HfV2S6 (P-31m)

This crystal was derived from HfTi2S6 (P-31m) by replacing Ti by V.

r2SCAN+D3(BJ): meta-GGA DFT (our DFT code), gave the structure
rVV10: plane-wave DFT (our DFT code), relaxed for itself
HSE06+D3(BJ): hybrid DFT (our DFT code), relaxed for itself

Computing times, on virtual CPUs of a shared AMD EPYC server
Method | k-points | One run
r2SCAN+D3(BJ) (our DFT code) | 7×7×6 | 83 s on 1 CPU
rVV10 (our DFT code) | 7×7×6 | 48 s on 1 CPU
r2SCAN (our DFT code) | 7×7×6 | 64 s on 1 CPU
r2SCAN+D3(BJ)+SOC (VASP) | 7×7×6 | not given
HSE06+D3(BJ) (our DFT code) | 7×7×6 | 64 s on 12 CPUs
One run is the wall time to compute the 9-atom cell from scratch, at fixed geometry with those k-points, plus any analysis of its bands, orbitals and charges, which differs between methods.

r2SCAN+D3(BJ) tends to overstate a metal's moments. The formation energy's elemental references include the S8 molecule. HSE06+D3(BJ) (our DFT code): In tests on layered crystals, this functional made a layer's own lattice about 1% too small, and put the layers about 3% too close. The density of states is a broadened average over interpolated bands, and can be 20% or more from the value at the Fermi level itself. The spins were started parallel, and another order may lie lower. A review of the runs doubts the highest phonon at Γ from HSE06+D3(BJ) (our DFT code), as the run may have ended in a false, metastable or unconverged electronic or spin state.

data_HfV2S6
_symmetry_space_group_name_H-M 'P-31m'
_symmetry_Int_Tables_number 162
_cell_length_a 5.866
_cell_length_b 5.866
_cell_length_c 5.747
_cell_angle_alpha 90
_cell_angle_beta 90
_cell_angle_gamma 120
loop_
_atom_site_label
_atom_site_fract_x
_atom_site_fract_y
_atom_site_fract_z
S1 0 0.3488 0.2484
V1 0.3333 0.6667 0
Hf1 0 0 0

At 0 K, r2SCAN+D3(BJ) finds it unstable, with imaginary vibration at the zone centre (down to 116i cm⁻¹).

Formation energy (eV/atom): r2SCAN+D3(BJ) gives −1.304, rVV10 gives −1.165, HSE06+D3(BJ) gives −1.318
Spin moment per atom (μB): r2SCAN+D3(BJ) gives 0.22, rVV10 gives 0.22, HSE06+D3(BJ) gives 0.22
Volume per atom (Å³): r2SCAN+D3(BJ) gives 19.03, rVV10 gives 19.52, HSE06+D3(BJ) gives 18.40
Density of states at E_F (states/eV per atom): r2SCAN+D3(BJ) gives 0.53, rVV10 gives 0.57
Highest phonon at Γ (cm⁻¹): r2SCAN+D3(BJ) gives 361, HSE06+D3(BJ) gives 436

It has no band gap in r2SCAN+D3(BJ), and the states at the Fermi level are mainly V d and S p.